Crystal record: Bi2Sb2S3Te3 (C2/m)

The starting structure is that of Bi2Te3 (R-3m), with half of the Bi replaced by Sb and half of the Te replaced by S in one ordered arrangement.

We optimised the atoms and lattice with plane-wave PBE+D3(BJ) in our DFT code, keeping the symmetry. We then ran the hybrid HSE06 (VASP), r2SCAN+rVV10 (VASP) and LDA (GPAW) on the result.

Computing times, on virtual CPUs of a shared Intel Xeon (Granite Rapids) server
Method | k-points | One run
PBE+D3(BJ) (our DFT code) | 6×4×6 | 2.7 min on 1 CPU
LDA (GPAW) | 6×4×6 | not given
r2SCAN+rVV10 (VASP) | 6×4×6 | not given
HSE06 (VASP) | 3×2×3 | not given
One run is the wall time to compute the 10-atom cell from scratch, at fixed geometry with those k-points, plus any analysis of its bands, orbitals and charges, which differs between methods.

Spin-orbit coupling is left out of the properties listed below, though the crystal holds Bi and Te. The formation energy's elemental references include the S8 molecule.

The crystal is monoclinic (C2/m). Its primitive cell in POSCAR format:
Bi2Sb2S3Te3
1.0
0 4.1237 0
-0.7521 0 7.128
9.8321 -2.0618 0.0941
S Sb Te Bi
3 2 3 2
Direct
0 0 0
0.3276 0.1303 0.6553
0.6724 0.8697 0.3447
0.898 0.2967 0.7961
0.102 0.7033 0.2039
0.1855 0.3808 0.3709
0.5 0.5 0
0.8145 0.6192 0.6291
0.594 0.1687 0.1881
0.406 0.8313 0.8119

Bi has 3 S at 2.76 to 2.95 and 3 Te at 3.05 to 3.15 Å; Sb has 3 S at 2.70 to 3.06 and 3 Te at 2.96 to 3.14 Å.

At 0 K, PBE+D3(BJ) finds no imaginary vibration at the zone centre.

Property | Method and value
Band gap (eV) | PBE+D3(BJ) gives 0.15, HSE06 gives 0.50, r2SCAN+rVV10 gives 0.31, LDA gives 0.03
Formation energy (eV/atom) | PBE+D3(BJ) gives −0.264
Volume per atom (Å³) | PBE+D3(BJ) gives 28.93
Bulk modulus (GPa) | PBE+D3(BJ) gives 34
Shear modulus (GPa) | PBE+D3(BJ) gives 21
Highest TO phonon at Γ (cm⁻¹) | PBE+D3(BJ) gives 233

The PBE+D3(BJ) gap is so narrow that the bands may be crossed or inverted.